Crystal record: FeRu3Zn2Pb2 (I4mm)

FeRu3Zn2Pb2 was modelled from Ru2ZnGe (P4/mmm; itself made from RuGa by substitution) by replacing 25% of the Ru by Fe in an ordered pattern, then replacing Ge by Pb.

Method
Structure relaxed by PBE in the program VASP. Relaxed separately: the machine-learned potential MACE-MPA-0.

Computing times, on virtual CPUs of a shared server
Method | k-points | One run
PBE (VASP) | 8×8×8 | 3.1 min on 6 CPUs
MACE-MPA-0 | n/a | under 1 s on 1 CPU
One run is the wall time to compute the 8-atom cell from scratch, at fixed geometry with those k-points, plus any analysis of its bands, orbitals and charges, which differs between methods.

The density of states is a broadened average over interpolated bands, and can be 20% or more from the value at the Fermi level itself. The spins were started parallel, and another order may lie lower.

Structure
The crystal is tetragonal (I4mm). Its primitive cell in extended XYZ format, in Å:
8
Lattice="-3.2438 3.2438 0 -3.2438 -3.2438 0 3.2438 0 6.1916" pbc="T T T"
Zn 0 0 0.002
Zn -3.244 0 0.002
Pb 0 0 3.12
Pb -3.244 0 3.12
Fe -1.622 -1.622 1.21
Ru -1.622 1.622 1.474
Ru -1.622 -1.622 4.762
Ru -1.622 1.622 4.884

Stability
At 0 K, MACE-MPA-0 finds it unstable, with imaginary vibration at the zone centre (down to 27i cm⁻¹). In PBE it is unstable against its elements.

Properties
Formation energy (eV/atom): PBE gives 0.386, MACE-MPA-0 gives 0.347
Spin moment per atom (μB): PBE gives 0.37
Volume per atom (Å³): PBE gives 16.29, MACE-MPA-0 gives 16.35
Density of states at E_F (states/eV per atom): PBE gives 0.88

It has no band gap in PBE, and the states at the Fermi level are mainly Ru d and Fe d.